Relaxed structures: CsAg2RhCl6

In CsAg2RhCl6, every Ag atom was replaced by Li, Na or Au. Each began in the structure of CsAg2RhCl6, and the atoms and the lattice relaxed within its symmetry.

CsAg2RhCl6 (R-3), relaxed in PBEsol (our DFT code):
{"group": "R-3", "cell": {"a": 6.636, "c": 23.05}, "sites": [["Ag", "6c", 0, 0, 0.1754], ["Cl", "18f", 0.0042, 0.2902, 0.5574], ["Cs", "3a", 0, 0, 0], ["Rh", "3b", 0, 0, 0.5]]}

CsAg2RhCl6 (R-3), relaxed in vdW-DF3-opt2 (Quantum ESPRESSO):
{"group": "R-3", "cell": {"a": 6.673, "c": 22.861}, "sites": [["Ag", "6c", 0, 0, 0.1735], ["Cl", "18f", 0.0004, 0.2876, 0.4405], ["Cs", "3a", 0, 0, 0], ["Rh", "3b", 0, 0, 0.5]]}

CsLi2RhCl6 (R-3), relaxed in PBEsol (our DFT code):
{"group": "R-3", "cell": {"a": 6.186, "c": 24.008}, "sites": [["Cl", "18f", 0.0032, 0.3108, 0.4444], ["Cs", "3a", 0, 0, 0], ["Li", "6c", 0, 0, 0.1687], ["Rh", "3b", 0, 0, 0.5]]}

CsLi2RhCl6 (R-3), relaxed in vdW-DF3-opt2 (Quantum ESPRESSO):
{"group": "R-3", "cell": {"a": 6.19, "c": 24.026}, "sites": [["Cl", "18f", 0.007, 0.6922, 0.4436], ["Cs", "3a", 0, 0, 0], ["Li", "6c", 0, 0, 0.1682], ["Rh", "3b", 0, 0, 0.5]]}

CsNa2RhCl6 (R-3), relaxed in PBEsol (our DFT code):
{"group": "R-3", "cell": {"a": 6.655, "c": 23.598}, "sites": [["Cl", "18f", 0.0203, 0.7255, 0.5579], ["Cs", "3a", 0, 0, 0], ["Na", "6c", 0, 0, 0.1762], ["Rh", "3b", 0, 0, 0.5]]}

CsNa2RhCl6 (R-3), relaxed in vdW-DF3-opt2 (Quantum ESPRESSO):
{"group": "R-3", "cell": {"a": 6.639, "c": 23.574}, "sites": [["Cl", "18f", 0.0105, 0.7178, 0.5592], ["Cs", "3a", 0, 0, 0], ["Na", "6c", 0, 0, 0.1735], ["Rh", "3b", 0, 0, 0.5]]}

CsAu2RhCl6 (R-3), unstable to distortion according to a learned potential, relaxed in PBEsol (our DFT code):
{"group": "R-3", "cell": {"a": 6.699, "c": 22.548}, "sites": [["Au", "6c", 0, 0, 0.2167], ["Cl", "18f", 0.0002, 0.2846, 0.4407], ["Cs", "3a", 0, 0, 0], ["Rh", "3b", 0, 0, 0.5]]}

CsNa2RhCl6 (R-3), held on the lattice of CsAg2RhCl6, relaxed in r2SCAN (our DFT code):
{"group": "R-3", "cell": {"a": 6.703, "c": 23.587}, "sites": [["Cl", "18f", 0.0123, 0.7192, 0.5582], ["Cs", "3a", 0, 0, 0], ["Na", "6c", 0, 0, 0.174], ["Rh", "3b", 0, 0, 0.5]]}

CsNa2RhCl6 (R-3), held on the lattice of CsAg2RhCl6, relaxed in PBEsol (our DFT code):
{"group": "R-3", "cell": {"a": 6.636, "c": 23.05}, "sites": [["Cl", "18f", 0.0163, 0.2932, 0.5593], ["Cs", "3a", 0, 0, 0], ["Na", "6c", 0, 0, 0.1757], ["Rh", "3b", 0, 0, 0.5]]}

CsNa2RhCl6 (R-3), held on the lattice of CsAg2RhCl6, relaxed in vdW-DF3-opt2 (Quantum ESPRESSO):
{"group": "R-3", "cell": {"a": 6.679, "c": 22.858}, "sites": [["Cl", "18f", 0.006, 0.7165, 0.5605], ["Cs", "3a", 0, 0, 0], ["Na", "6c", 0, 0, 0.1732], ["Rh", "3b", 0, 0, 0.5]]}
